Relaxed structures: Rb2PdF3Cl

One point defect at a time was put into Rb2PdF3Cl: Cl vacancy; Rb vacancy; Pd interstitial. The perfect cell has 28 atoms. Its lattice was held, and the atoms relaxed.

Rb2PdF3Cl (Amm2), relaxed in r2SCAN:
{"group": "Amm2", "cell": {"a": 3.806, "b": 9.941, "c": 8.302}, "sites": [["Cl", "2b", 0.5, 0, 0.4527], ["F", "2b", 0.5, 0, 0.9686], ["F", "4e", 0.5, 0.1985, 0.7341], ["Pd", "2b", 0.5, 0, 0.7269], ["Rb", "4d", 0, 0.2178, 0.0001]]}

A neutral Cl vacancy in Rb2PdF3Cl (Amm2), 28-atom cell, spin-polarized, relaxed in r2SCAN:
{"group": "Imm2", "cell": {"a": 9.941, "b": 15.223, "c": 8.302}, "sites": [["Cl", "2b", 0, 0.5, 0.5416], ["Cl", "4d", 0, 0.239, 0.5509], ["F", "2a", 0, 0, 0.007], ["F", "2b", 0, 0.5, 0.0265], ["F", "4c", 0.1991, 0.5, 0.2603], ["F", "4c", 0.2069, 0, 0.2761], ["F", "4d", 0, 0.2515, 0.035], ["F", "8e", 0.1984, 0.2496, 0.2691], ["Pd", "2a", 0, 0, 0.2702], ["Pd", "2b", 0, 0.5, 0.2678], ["Pd", "4d", 0, 0.2475, 0.2766], ["Rb", "8e", 0.2115, 0.3739, 0.9956], ["Rb", "8e", 0.2157, 0.1224, 0.0058]]}

A neutral Cl vacancy in Rb2PdF3Cl (Amm2), 28-atom cell, spin-polarized, relaxed in PBEsol:
{"group": "Imm2", "cell": {"a": 9.793, "b": 15.197, "c": 8.372}, "sites": [["Cl", "2b", 0, 0.5, 0.4655], ["Cl", "4d", 0, 0.2404, 0.456], ["F", "2a", 0, 0, 0.99], ["F", "2b", 0, 0.5, 0.9725], ["F", "4c", 0.2014, 0.5, 0.7403], ["F", "4c", 0.2076, 0, 0.7232], ["F", "4d", 0, 0.2517, 0.9637], ["F", "8e", 0.2007, 0.2494, 0.731], ["Pd", "2a", 0, 0, 0.7304], ["Pd", "2b", 0, 0.5, 0.734], ["Pd", "4d", 0, 0.2475, 0.7247], ["Rb", "8e", 0.2144, 0.374, 0.0018], ["Rb", "8e", 0.2172, 0.1223, 0.992]]}

A neutral Rb vacancy in Rb2PdF3Cl (Amm2), 28-atom cell, spin-polarized, relaxed in r2SCAN:
27
Lattice="0 0 -8.3015 0 -9.9407 0 -7.6116 -4.9704 4.1508" pbc="T T T"
F -1.983 -1.902 -6.203
Pd -1.931 -9.897 -6.097
F -1.88 -7.931 -6.134
Rb 0 -6.9 -4.251
Rb -3.598 -2.791 -4.163
Rb -3.773 -7.174 -4.137
F -5.653 -4.925 -3.933
Cl -1.825 -9.894 -3.846
F -2.052 -5.046 -3.786
Cl -5.667 -9.998 -3.691
F -5.629 -6.873 -2.053
F -5.732 -12.902 -1.983
F -1.954 -6.987 -1.891
Pd -5.681 -4.927 -1.946
Pd -2.016 -5.023 -1.806
F -2.043 -3.069 -1.826
Rb 0 -7.815 -0.065
Rb -3.839 -12.144 0.014
Rb -4.014 -7.761 -0.012
Rb 0 -2.22 -0.018
F -1.959 -9.896 0.218
Cl -5.786 -4.924 0.305
F -5.56 -10.016 0.364
Cl -1.944 -5.028 0.459
F -5.657 -11.958 2.259
Pd -5.595 -9.993 2.345
F -5.569 -8.039 2.325

A neutral Rb vacancy in Rb2PdF3Cl (Amm2), 28-atom cell, spin-polarized, relaxed in PBEsol:
27
Lattice="0 0 -8.3717 0 -9.793 0 -7.5985 -4.8965 4.1859" pbc="T T T"
F -1.973 -1.896 -6.269
Pd -1.903 -9.746 -6.161
F -1.856 -7.785 -6.178
Rb 0 -6.817 -4.253
Rb -3.568 -2.73 -4.182
Rb -3.761 -7.088 -4.148
F -5.638 -4.839 -3.952
Cl -1.777 -9.756 -3.938
Cl -5.639 -9.852 -3.77
F -2.036 -4.973 -3.798
F -5.625 -6.793 -2.083
F -5.742 -12.682 -1.992
Pd -5.695 -4.85 -1.975
F -1.943 -6.909 -1.902
Pd -2 -4.95 -1.824
F -2.041 -2.999 -1.832
Rb -3.838 -11.985 0.038
Rb 0 -7.664 -0.038
Rb -4.031 -7.627 0.004
Rb 0 -2.212 0.001
F -1.961 -9.736 0.233
Cl -5.821 -4.86 0.248
F -5.562 -9.87 0.388
Cl -1.959 -4.955 0.415
F -5.656 -11.805 2.284
Pd -5.598 -9.846 2.362
F -5.558 -7.895 2.354

A neutral Pd interstitial in Rb2PdF3Cl (Amm2), 28-atom cell, relaxed in r2SCAN:
{"group": "Imm2", "cell": {"a": 9.941, "b": 15.223, "c": 8.302}, "sites": [["Cl", "4d", 0, 0.1489, 0.5691], ["Cl", "4d", 0, 0.38, 0.5507], ["F", "4d", 0, 0.1204, 0.0491], ["F", "4d", 0, 0.3679, 0.0342], ["F", "8e", 0.1982, 0.3748, 0.2677], ["F", "8e", 0.1992, 0.1294, 0.2824], ["Pd", "2a", 0, 0, 0.5841], ["Pd", "4d", 0, 0.1304, 0.292], ["Pd", "4d", 0, 0.374, 0.2763], ["Rb", "4c", 0.1928, 0.5, 0.9863], ["Rb", "4c", 0.2121, 0, 0.9975], ["Rb", "8e", 0.2128, 0.2447, 0.0065]]}

A neutral Pd interstitial in Rb2PdF3Cl (Amm2), 28-atom cell, relaxed in PBEsol:
{"group": "Imm2", "cell": {"a": 9.793, "b": 15.197, "c": 8.372}, "sites": [["Cl", "4d", 0, 0.1472, 0.4377], ["Cl", "4d", 0, 0.3792, 0.4549], ["F", "4d", 0, 0.1205, 0.949], ["F", "4d", 0, 0.3676, 0.9631], ["F", "8e", 0.2005, 0.3739, 0.7309], ["F", "8e", 0.2017, 0.1298, 0.717], ["Pd", "2a", 0, 0, 0.4261], ["Pd", "4d", 0, 0.1303, 0.7087], ["Pd", "4d", 0, 0.3732, 0.7236], ["Rb", "4c", 0.1928, 0.5, 0.0121], ["Rb", "4c", 0.2133, 0, 0.0033], ["Rb", "8e", 0.215, 0.2449, 0.9892]]}
